Ti5GeSi2 (I4/mcm)

The starting structure is a calculated one from the Alexandria database (agm003477081).

VASP relaxed the cell in r2SCAN, with PBE PAW potentials (Si, Ti_sv, Ge_d), a 500 eV cutoff, Gaussian smearing of 0.1 eV. A copy was also relaxed with PBEsol (Quantum ESPRESSO) and the machine-learned potential SevenNet-0.

Computing times, on virtual CPUs of a shared Intel Xeon server
Method | k-points | One run
r2SCAN (VASP) | 6×6×6 | not given
r2SCAN (GPAW) | 6×6×6 | 10 min on 8 CPUs
PBEsol (Quantum ESPRESSO) | 6×6×6 | not given
rMS-RPBEl (VASP) | 6×6×6 | not given
SevenNet-0 | n/a | under 1 s on 1 CPU
One run is the wall time to compute the 16-atom cell from scratch, at fixed geometry with those k-points, plus any analysis of its bands, orbitals and charges, which differs between methods.

The density of states is a broadened average over interpolated bands, and can be 20% or more from the value at the Fermi level itself.

The crystal is tetragonal (I4/mcm). Its primitive cell in POSCAR format:
Ti5GeSi2
1.0
-3.2861 3.2861 5.7536
3.2861 -3.2861 5.7536
3.2861 3.2861 -5.7536
Si Ti Ge
4 10 2
Direct
0.869 0.369 0.2379
0.131 0.631 0.7621
0.369 0.131 0.5
0.631 0.869 0.5
0 0 0
0.5 0.5 0
0.8131 0.3131 0.8264
0.1869 0.6869 0.1736
0.3131 0.4867 0.5
0.6869 0.5133 0.5
0.4867 0.9867 0.1736
0.5133 0.0133 0.8264
0.9867 0.8131 0.5
0.0133 0.1869 0.5
0.25 0.25 0
0.75 0.75 0

Formation energy (eV/atom): r2SCAN gives −0.749, PBEsol gives −0.782, SevenNet-0 gives −0.783
Volume per atom (Å³): r2SCAN gives 15.53, PBEsol gives 15.15, SevenNet-0 gives 15.81
Bulk modulus (GPa): SevenNet-0 gives 138
Density of states within 0.4 eV of E_F (states/eV per atom): r2SCAN gives 0.98, PBEsol gives 1.00

It has no band gap in r2SCAN, and the states at the Fermi level are mainly Ti d.

At 0 K, SevenNet-0 finds no imaginary vibration at the zone centre.